Computed properties of Zr3Se3S2Te (P1)

Zr3Se3S2Te was built from Hf3Se5Te (R3; itself made from HfSe2 by substitution) by replacing 40% of the Se by S in an ordered pattern, then replacing Hf by Zr.

r2SCAN+rVV10: meta-GGA DFT (our DFT code), gave the structure
HSE06: hybrid DFT (our DFT code), at the r2SCAN+rVV10 geometry
rVV10: plane-wave DFT (our DFT code), relaxed for itself

Computing times, on virtual CPUs of a shared AMD EPYC server
Method | k-points | One run
r2SCAN+rVV10 (our DFT code) | 6×6×6 | 2.4 min on 2 CPUs
rVV10 (our DFT code) | 6×6×6 | 3.5 min on 1 CPU
r2SCAN (our DFT code) | 6×6×6 | 2.2 min on 2 CPUs
MVS (VASP) | 6×6×6 | not given
HSE06 (our DFT code) | 3×3×3 | 1.9 min on 1 CPU
One run is the wall time to compute the 9-atom cell from scratch, at fixed geometry with those k-points, plus any analysis of its bands, orbitals and charges, which differs between methods.

Spin-orbit coupling is left out of the properties listed below, though the crystal holds Te. The formation energy's elemental references include the S8 molecule.

data_Zr3Se3S2Te
_symmetry_space_group_name_H-M 'P1'
_symmetry_Int_Tables_number 1
_cell_length_a 6.549
_cell_length_b 6.55
_cell_length_c 7.303
_cell_angle_alpha 89.26
_cell_angle_beta 63.67
_cell_angle_gamma 60.06
loop_
_atom_site_label
_atom_site_fract_x
_atom_site_fract_y
_atom_site_fract_z
S1 0.5134 0.4057 0.2243
S2 0.1435 0.9303 0.784
Se1 0.1729 0.0825 0.2537
Se2 0.8269 0.5925 0.754
Se3 0.8386 0.7383 0.2536
Te1 0.5171 0.245 0.7108
Zr1 0.672 0.9999 0.0047
Zr2 0.3288 0.6736 0.0075
Zr3 0.9868 0.3321 0.0073

Property | r2SCAN+rVV10 | HSE06 | rVV10
Band gap (eV) | 0.58 | 0.94 | 0.27
Formation energy (eV/atom) | −1.582 | n/a | −1.357
Volume per atom (Å³) | 26.04 | n/a | 26.38
Bulk modulus (GPa) | n/a | n/a | 33
Harmonic-mean hole mass (m_e) | 0.34 | n/a | n/a

In r2SCAN+rVV10 the gap is indirect; the valence edge is mainly Se p and Te p; the conduction edge is mainly Zr d.

At 0 K, r2SCAN+rVV10 finds no imaginary vibration at the zone centre.